Relaxed structures: HfZr2S2Te3Se

In HfZr2S2Te3Se, a fraction x of the Zr atoms was replaced by Sn. Every composition used one cell of 9 atoms with 2 of these sites, and the atoms and the lattice relaxed.

HfZr2S2Te3Se (Cm), relaxed in rVV10:
{"group": "Cm", "cell": {"a": 14.744, "b": 3.874, "c": 9.425, "beta": 107.54}, "sites": [["Hf", "2a", 0.1677, 0.5, 0.345], ["S", "2a", 0.1504, 0, 0.5138], ["S", "2a", 0.3099, 0.5, 0.8499], ["Se", "2a", 0.0204, 0.5, 0.8096], ["Te", "2a", 0.1988, 0, 0.1282], ["Te", "2a", 0.3726, 0.5, 0.4751], ["Te", "2a", 0.4629, 0, 0.2075], ["Zr", "2a", 0.3253, 0, 0.6797], ["Zr", "2a", 0.492, 0.5, 0.9912]]}

HfZr2S2Te3Se (Cm), relaxed in r2SCAN+D3(BJ):
{"group": "Cm", "cell": {"a": 14.731, "b": 3.844, "c": 9.396, "beta": 108.13}, "sites": [["Hf", "2a", 0.3324, 0, 0.6561], ["S", "2a", 0.1887, 0, 0.1528], ["S", "2a", 0.348, 0.5, 0.4879], ["Se", "2a", 0.4812, 0, 0.1868], ["Te", "2a", 0.0359, 0.5, 0.7932], ["Te", "2a", 0.1291, 0, 0.5245], ["Te", "2a", 0.3029, 0.5, 0.8693], ["Zr", "2a", 0.0082, 0, 0.0072], ["Zr", "2a", 0.1736, 0.5, 0.3221]]}

HfZr2S2Te3Se (Cm), relaxed in HSE06+D3(BJ):
{"group": "Cm", "cell": {"a": 14.125, "b": 3.778, "c": 9.031, "beta": 106.06}, "sites": [["Hf", "2a", 0.3332, 0, 0.6553], ["S", "2a", 0.1916, 0, 0.1427], ["S", "2a", 0.3539, 0.5, 0.4798], ["Se", "2a", 0.4767, 0, 0.1979], ["Te", "2a", 0.0398, 0.5, "19/24"], ["Te", "2a", 0.1259, 0, 0.5279], ["Te", "2a", 0.2976, 0.5, 0.8747], ["Zr", "2a", 0.0058, 0, 0.01], ["Zr", "2a", 0.1754, 0.5, 0.32]]}

HfZrSnS2Te3Se (Cm), relaxed in r2SCAN+D3(BJ):
{"group": "Cm", "cell": {"a": 14.955, "b": 3.819, "c": 9.361, "beta": 105.83}, "sites": [["Hf", "2a", 0.3293, 0, 0.6442], ["S", "2a", 0.1962, 0, 0.1526], ["S", "2a", 0.3518, 0.5, 0.4823], ["Se", "2a", 0.4925, 0, 0.2113], ["Sn", "2a", 0.4888, 0.5, 0.0062], ["Te", "2a", 0.0288, 0.5, 0.7986], ["Te", "2a", 0.1343, 0, 0.5274], ["Te", "2a", 0.2953, 0.5, 0.863], ["Zr", "2a", 0.1831, 0.5, 0.3144]]}

HfZrSnS2Te3Se (Cm), relaxed in HSE06+D3(BJ):
{"group": "Cm", "cell": {"a": 14.357, "b": 3.759, "c": 9.051, "beta": 104.01}, "sites": [["Hf", "2a", 0.3303, 0, 0.6425], ["S", "2a", 0.1971, 0, 0.1442], ["S", "2a", 0.3571, 0.5, 0.4741], ["Se", "2a", 0.4882, 0, 0.2193], ["Sn", "2a", 0.4883, 0.5, 0.0104], ["Te", "2a", 0.0329, 0.5, 0.7975], ["Te", "2a", 0.1304, 0, 0.5313], ["Te", "2a", 0.2918, 0.5, 0.8667], ["Zr", "2a", 0.1838, 0.5, 0.314]]}

HfSn2S2Te3Se (P1), relaxed in r2SCAN+D3(BJ) (doubtful: it relaxed to a cell whose proportions differ from the given one's by over 8%):
9
Lattice="0.0001 -3.8192 -0.0003 -7.5047 1.9097 -0.091 2.6788 -0.0006 -9.0843" pbc="T T T"
Te -2.304 -1.909 -7.816
Te 1.588 -1.911 -7.311
Hf -3.464 0.001 -5.852
Te -0.698 0 -4.973
S -4.023 -1.909 -4.357
Sn -1.534 -1.91 -2.963
Se -6.605 0 -1.91
S -2.322 0 -1.416
Sn -7.446 -1.91 -0.195

HfSn2S2Te3Se (P1), relaxed in HSE06+D3(BJ) (doubtful: it relaxed to a cell whose proportions differ from the given one's by over 8%):
9
Lattice="0.0003 -3.7652 0.0002 -7.2066 1.8833 -0.2178 2.3992 0.0003 -8.811" pbc="T T T"
Te -2.275 -1.882 -7.732
Te 1.338 -1.883 -7.065
Hf -3.407 0.001 -5.774
Te -0.681 0.001 -4.862
S -4.009 -1.882 -4.268
Sn -1.59 -1.883 -2.899
Se -6.336 0.001 -2.04
S -2.344 -0.001 -1.36
Sn -7.13 -1.882 -0.331
